Relaxed structures: LaOBiS2

In LaOBiS2, every S atom was replaced by Se or Te. Each began in the structure of LaOBiS2, and the atoms and the lattice relaxed within its symmetry.

LaOBiS2 (P4/nmm), relaxed in LDA (our DFT code):
{"group": "P4/nmm", "origin": 2, "cell": {"a": 3.975, "c": 13.76}, "sites": [["Bi", "2c", 0.25, 0.25, 0.8707], ["La", "2c", 0.25, 0.25, 0.4099], ["O", "2b", 0.25, 0.75, 0.5], ["S", "2c", 0.25, 0.25, 0.1065], ["S", "2c", 0.25, 0.25, 0.6899]]}

LaOBiSe2 (P4/nmm), relaxed in PBE+D3(BJ) (VASP):
{"group": "P4/nmm", "origin": 2, "cell": {"a": 4.111, "c": 14.601}, "sites": [["Bi", "2c", 0.25, 0.25, 0.8686], ["La", "2c", 0.25, 0.25, 0.4166], ["O", "2b", 0.25, 0.75, 0.5], ["Se", "2c", 0.25, 0.25, 0.0989], ["Se", "2c", 0.25, 0.25, 0.6876]]}

LaOBiSe2 (P4/nmm), relaxed in LDA (our DFT code):
{"group": "P4/nmm", "origin": 2, "cell": {"a": 4.063, "c": 14.438}, "sites": [["Bi", "2c", 0.25, 0.25, 0.8678], ["La", "2c", 0.25, 0.25, 0.4168], ["O", "2b", 0.25, 0.75, 0.5], ["Se", "2c", 0.25, 0.25, 0.0987], ["Se", "2c", 0.25, 0.25, 0.6861]]}

LaOBiSe2 (P4/nmm), relaxed in r2SCAN+rVV10 (our DFT code):
{"group": "P4/nmm", "origin": 2, "cell": {"a": 4.121, "c": 14.645}, "sites": [["Bi", "2c", 0.25, 0.25, 0.8672], ["La", "2c", 0.25, 0.25, 0.4171], ["O", "2b", 0.25, 0.75, 0.5], ["Se", "2c", 0.25, 0.25, 0.102], ["Se", "2c", 0.25, 0.25, 0.6879]]}

LaOBiTe2 (P4/nmm), relaxed in LDA (our DFT code):
{"group": "P4/nmm", "origin": 2, "cell": {"a": 4.222, "c": 15.558}, "sites": [["Bi", "2c", 0.25, 0.25, 0.8636], ["La", "2c", 0.25, 0.25, 0.4276], ["O", "2b", 0.25, 0.75, 0.5], ["Te", "2c", 0.25, 0.25, 0.0916], ["Te", "2c", 0.25, 0.25, 0.6814]]}

LaOBiTe2 (P4/nmm), relaxed in r2SCAN+rVV10 (our DFT code):
{"group": "P4/nmm", "origin": 2, "cell": {"a": 4.284, "c": 15.822}, "sites": [["Bi", "2c", 0.25, 0.25, 0.8627], ["La", "2c", 0.25, 0.25, 0.4279], ["O", "2b", 0.25, 0.75, 0.5], ["Te", "2c", 0.25, 0.25, 0.0951], ["Te", "2c", 0.25, 0.25, 0.6828]]}

LaOBiSe2 (P4/nmm), held on the lattice of LaOBiS2, relaxed in PBE+D3(BJ) (VASP):
{"group": "P4/nmm", "origin": 2, "cell": {"a": 4.019, "c": 13.903}, "sites": [["Bi", "2c", 0.25, 0.25, 0.8753], ["La", "2c", 0.25, 0.25, 0.4114], ["O", "2b", 0.25, 0.75, 0.5], ["Se", "2c", 0.25, 0.25, 0.106], ["Se", "2c", 0.25, 0.25, 0.6887]]}

LaOBiSe2 (P4/nmm), held on the lattice of LaOBiS2, relaxed in LDA (our DFT code):
{"group": "P4/nmm", "origin": 2, "cell": {"a": 3.975, "c": 13.762}, "sites": [["Bi", "2c", 0.25, 0.25, 0.8739], ["La", "2c", 0.25, 0.25, 0.4117], ["O", "2b", 0.25, 0.75, 0.5], ["Se", "2c", 0.25, 0.25, 0.1048], ["Se", "2c", 0.25, 0.25, 0.6869]]}

LaOBiSe2 (P4/nmm), held on the lattice of LaOBiS2, relaxed in r2SCAN+rVV10 (our DFT code):
{"group": "P4/nmm", "origin": 2, "cell": {"a": 4.031, "c": 13.972}, "sites": [["Bi", "2c", 0.25, 0.25, 0.8737], ["La", "2c", 0.25, 0.25, 0.4122], ["O", "2b", 0.25, 0.75, 0.5], ["Se", "2c", 0.25, 0.25, 0.1066], ["Se", "2c", 0.25, 0.25, 0.689]]}
